Crystal record: CrMoN2 (P-3m1)

This crystal was built from VMoN2 (Cm; itself made from MoN by substitution) by replacing V by Cr.

The geometry is from PBE (VASP, 520 eV cutoff) under symmetry constraints. Values from the machine-learned potential MACE-MPA-0 follow a separate relaxation.

Computing times, on virtual CPUs of a shared server
Method | k-points | One run
PBE (VASP) | 6×6×5 | 5.2 min on 6 CPUs
r2SCAN (VASP) | 6×6×5 | 7 min on 12 CPUs
MACE-MPA-0 | n/a | under 1 s on 1 CPU
One run is the wall time to compute the 16-atom cell from scratch, at fixed geometry with those k-points, plus any analysis of its bands, orbitals and charges, which differs between methods.

A machine-learned potential finds that this structure, once disturbed, distorts and gains at least 10 meV per atom. The density of states is a broadened average over interpolated bands, and can be 20% or more from the value at the Fermi level itself. The spins were started parallel, and another order may lie lower.

data_CrMoN2
_symmetry_space_group_name_H-M 'P-3m1'
_symmetry_Int_Tables_number 164
_cell_length_a 5.59
_cell_length_b 5.59
_cell_length_c 5.427
_cell_angle_alpha 90
_cell_angle_beta 90
_cell_angle_gamma 120
loop_
_atom_site_label
_atom_site_fract_x
_atom_site_fract_y
_atom_site_fract_z
N1 0.1673 0.3347 0.2437
N2 0.6667 0.3333 0.2322
Cr1 0 0.5 0
Cr2 0 0 0.5
Mo1 0 0.5 0.5
Mo2 0 0 0

At 0 K, MACE-MPA-0 finds no imaginary vibration in a supercell of 32 atoms.

Formation energy (eV/atom): PBE gives −0.437, MACE-MPA-0 gives −0.426
Spin moment per atom (μB): PBE gives 0.05
Volume per atom (Å³): PBE gives 9.18, MACE-MPA-0 gives 9.21
Bulk modulus (GPa): MACE-MPA-0 gives 376
Density of states within 0.4 eV of E_F (states/eV per atom): PBE gives 0.64

It has no band gap in PBE, and the states at the Fermi level are mainly Cr d and Mo d. Local-orbital PBE in the program SIESTA disagrees on the formation energy, giving −0.615 eV/atom.